Computed properties of Mn2SiGe3 (Amm2)

Mn2SiGe3 was derived from MnSi2 (I4/mmm) by replacing 75% of the Si by Ge in an ordered pattern.

VASP relaxed the cell in PBEsol, with PBE PAW potentials (Si, Mn_pv, Ge_d), a 500 eV cutoff, Gaussian smearing of 0.1 eV. That geometry also served for the hybrid HSE12s (our DFT code).

Computing times, on virtual CPUs of a shared AMD EPYC server
Method | k-points | One run
PBEsol (VASP) | 10×10×9 | not given
MS0 (VASP) | 10×10×9 | not given
r2SCAN (our DFT code) | 10×10×9 | 2 min on 1 CPU
HSE12s (our DFT code) | 8×8×7 | 80 s on 8 CPUs
PBEsol+DMFT (w2dynamics) | 10×10×10 | not given
One run is the wall time to compute the 6-atom cell from scratch, at fixed geometry with those k-points, plus any analysis of its bands, orbitals and charges, which differs between methods. DMFT's k-points and times are for primitive cells, which can have fewer atoms, and one run covers its bands and all the iterations of its loop.

The formation energy's elemental references include antiferromagnetic fcc Mn. The anisotropy is the energy with the spins across an axis, as a mean over such directions, less that with them along it. Here that axis is the orthorhombic axis of 7.71 Å. It is the spin-orbit part alone, with no dipolar or shape energy, for a perfectly ordered crystal at 0 K, from the magnetic force theorem on a finer k-mesh than the one listed (in the first method, 17×17×14). In tests on 17 metals, PBEsol gave the measured sign for 16, but came within a factor of two for only 10. HSE12s tends to make a metal's bands too wide and its moments too large, so a GGA is often nearer to measurement. HSE12s is a refit of the screened hybrid HSE06, with more exact exchange of half the range. Bulk Mn2SiGe3 was computed with parallel spins. At its relaxed geometry under PBEsol, the lower of two antiparallel starts ends about 30 meV per magnetic atom lower, so the moment, gap and stability given are not the ground state's.

The crystal is orthorhombic (Amm2). Its primitive cell in POSCAR format:
Mn2SiGe3
1.0
-1.5872 -1.5872 -3.8526
1.5872 1.5872 -3.8526
3.1725 -3.1725 0
Si Ge Mn
1 3 2
Direct
0.1591 0.1591 0.5
0.6589 0.6589 0
0.3365 0.3365 0
0.8411 0.8411 0.5
0.0049 0.0049 0
0.4995 0.4995 0.5

At 0 K, r2SCAN in our DFT code finds no imaginary vibration at the zone centre. Its PBEsol energy of mixing from MnSi2 and MnGe2 in the I4/mmm structure is +29 meV/atom.

Formation energy (eV/atom): PBEsol gives −0.085
Spin moment per atom (μB): PBEsol gives 0.32, HSE12s gives 0.96
Volume per atom (Å³): PBEsol gives 12.93
Magnetocrystalline anisotropy (positive for an easy axis), in meV/atom: PBEsol gives 0.014

It has no band gap in PBEsol, and the states at the Fermi level are mainly Mn d. It has none in HSE12s either. Dynamical mean-field theory (PBEsol+DMFT in w2dynamics; U = 6 eV and J = 0.76 eV on Mn d) describes the paramagnet at 600 K. Such results depend on U and J. The paramagnet is a metal whose quasiparticles are damped, so its mass enhancement is rough. It has a mass enhancement of 3.3 and unscreened d moments of up to 1.1 μB.